Trigonal TlInSe3 from first principles

The starting structure is that of In2Te3 (R-3m), with Te replaced by Se and half of the In replaced by Tl in one ordered arrangement.

We optimised the atoms and lattice with plane-wave PBE+D3(BJ) in GPAW, keeping the symmetry.

Computing times, on virtual CPUs of a shared server
Method | k-points | One run
PBE+D3(BJ) (GPAW) | 10×10×10 | 2.9 min on 8 CPUs
r2SCAN+rVV10 (VASP) | 10×10×10 | not given
One run is the wall time to compute the 5-atom cell from scratch, at fixed geometry with those k-points, plus any analysis of its bands, orbitals and charges, which differs between methods.

A machine-learned potential finds that this structure, once disturbed, distorts and gains at least 19 meV per atom. The density of states is a broadened average over interpolated bands, and can be 20% or more from the value at the Fermi level itself. The orbitals' densities at the program's own Fermi level add up to more than the PBE+D3(BJ) density of states. Two such values in three are over 10% too low, and some by half.

Formation energy (eV/atom): PBE+D3(BJ) gives −0.305
Volume per atom (Å³): PBE+D3(BJ) gives 25.03
Density of states at E_F (states/eV per atom): PBE+D3(BJ) gives 0.20

It has no band gap in PBE+D3(BJ), and the states at the Fermi level are mainly Se p.

At 0 K, local-orbital LDA in the program CP2K finds almost no stiffness against one strain.

data_TlInSe3
_symmetry_space_group_name_H-M 'R3m'
_symmetry_Int_Tables_number 160
_cell_length_a 4.046
_cell_length_b 4.046
_cell_length_c 26.485
_cell_angle_alpha 90
_cell_angle_beta 90
_cell_angle_gamma 120
loop_
_atom_site_label
_atom_site_fract_x
_atom_site_fract_y
_atom_site_fract_z
Se1 0 0 0.2099
Se2 0 0 0.7869
Se3 0 0 0.0042
In1 0 0 0.4022
Tl1 0 0 0.5968